Tetragonal Fe4RhPd3 from first principles

Fe4RhPd3 was modelled from Fe4CoNi3 (P4/mmm; itself made from NiFe by substitution) by replacing Ni by Pd, then replacing Co by Rh.

Structure relaxed by r2SCAN in our DFT code. Also run on that structure: the hybrid HSE06 (our DFT code). Relaxed separately: PBEsol (our DFT code) and the machine-learned potential PET-OMat-S.

Computing times, on virtual CPUs of a shared Intel Xeon server
Method | k-points | One run
r2SCAN (our DFT code) | 15×15×3 | 2.6 min on 1 CPU
r2SCAN (VASP) | 15×15×3 | not given
PBEsol (our DFT code) | 15×15×3 | 2.8 min on 1 CPU
HSE06 (our DFT code) | 12×12×3 | 67 s on 16 CPUs
HISS (our DFT code) | 12×12×3 | 63 s on 16 CPUs
PET-OMat-S | n/a | under 1 s on 1 CPU
PBEsol+DMFT (w2dynamics) | 12×12×2 | not given
One run is the wall time to compute the 8-atom cell from scratch, at fixed geometry with those k-points, plus any analysis of its bands, orbitals and charges, which differs between methods. DMFT's k-points and times are for primitive cells, which can have fewer atoms, and one run covers its bands and all the iterations of its loop.

r2SCAN tends to overstate a metal's moments. HSE06 tends to make a metal's bands too wide and its moments too large, so a GGA is often nearer to measurement. The density of states is a broadened average over interpolated bands, and can be 20% or more from the value at the Fermi level itself. Bulk Fe4RhPd3 was computed with parallel spins. At its relaxed geometry under PBEsol, the lower of two antiparallel starts ends within 15 meV per magnetic atom, so the true order is left open.

The crystal is tetragonal (P4/mmm). Its primitive cell in POSCAR format:
Fe4RhPd3
1.0
2.763 0 0
0 2.763 0
0 0 14.3621
Fe Rh Pd
4 1 3
Direct
0 0 0.6183
0 0 0.8729
0 0 0.1271
0 0 0.3817
0.5 0.5 0.5
0.5 0.5 0.7446
0.5 0.5 0
0.5 0.5 0.2554

At 0 K, PET-OMat-S finds no imaginary vibration at the zone centre.

Formation energy (eV/atom): r2SCAN gives −0.120, PBEsol gives −0.011, PET-OMat-S gives −0.049
Spin moment per atom (μB): r2SCAN gives 1.86, HSE06 gives 1.95, PBEsol gives 1.61
Volume per atom (Å³): r2SCAN gives 13.71, PBEsol gives 13.07, PET-OMat-S gives 13.65
Bulk modulus (GPa): PET-OMat-S gives 142
Density of states at E_F (states/eV per atom): r2SCAN gives 0.71, HSE06 gives 0.38, PBEsol gives 0.91

It has no band gap in r2SCAN, and the states at the Fermi level are mainly Fe d. It has none in HSE06 or HISS either. Dynamical mean-field theory (PBEsol+DMFT in w2dynamics; U = 6.6 eV and J = 0.82 eV on Fe d; U = 5.1 eV and J = 0.7 eV on Pd d; U = 4.5 eV and J = 0.67 eV on Rh d) describes the paramagnet at 600 K. Such results depend on U and J. The paramagnet is a bad metal, in which d electrons of Fe scatter too strongly to form quasiparticles, so it has no mass enhancement. It has unscreened d moments of up to 2.8 μB.